Relaxed structures: Mg2Si

The outermost plane of Mg on both faces of a (111) film of Mg2Si was replaced by Be, Ca or Pb. The film has 12 atoms in its cell. They relaxed, at the in-plane lattice that an earlier step gave it.

A (111) film of Mg2Si, about 15 Å thick, relaxed in PBEsol (GPAW):
12
Lattice="4.4723 0 0 -2.2361 3.8731 0 0 0 25.7804" pbc="T T F"
Mg 0 0 6.68
Si 2.236 1.291 7.353
Mg 0 2.582 8.345
Mg 2.236 1.291 10.135
Si 0 2.582 11.067
Mg 0 0 11.975
Mg 0 2.582 13.805
Si 0 0 14.714
Mg 2.236 1.291 15.646
Mg 0 0 17.435
Si 2.236 1.291 18.427
Mg 0 2.582 19.1

A (111) film of Mg2Si, about 15 Å thick, with Be for the outermost Mg, relaxed in PBEsol (GPAW):
12
Lattice="4.4723 0 0 -2.2361 3.8731 0 0 0 25.4108" pbc="T T F"
Be 0 0 7.023
Si 2.236 1.291 7.113
Mg 0 2.582 8.157
Mg 2.236 1.291 9.954
Si 0 2.582 10.879
Mg 0 0 11.794
Mg 0 2.582 13.617
Si 0 0 14.532
Mg 2.236 1.291 15.457
Mg 0 0 17.254
Si 2.236 1.291 18.297
Be 0 2.582 18.387

A (111) film of Mg2Si, about 15 Å thick, with Ca for the outermost Mg, relaxed in PBEsol (GPAW):
12
Lattice="4.4723 0 0 -2.2361 3.8731 0 0 0 25.4108" pbc="T T F"
Ca 0 0 5.99
Si 2.236 1.291 7.204
Mg 0 2.582 8.124
Mg 2.236 1.291 9.962
Si 0 2.582 10.879
Mg 0 0 11.791
Mg 0 2.582 13.619
Si 0 0 14.532
Mg 2.236 1.291 15.449
Mg 0 0 17.287
Si 2.236 1.291 18.207
Ca 0 2.582 19.421

A (111) film of Mg2Si, about 15 Å thick, with Pb for the outermost Mg, relaxed in PBEsol (GPAW):
12
Lattice="4.4723 0 0 -2.2361 3.8731 0 0 0 25.4108" pbc="T T F"
Pb 0 0 5.89
Si 2.236 1.291 7.258
Mg 0 2.582 8.151
Mg 2.236 1.291 9.971
Si 0 2.582 10.883
Mg 0 0 11.785
Mg 0 2.582 13.626
Si 0 0 14.528
Mg 2.236 1.291 15.44
Mg 0 0 17.26
Si 2.236 1.291 18.153
Pb 0 2.582 19.52
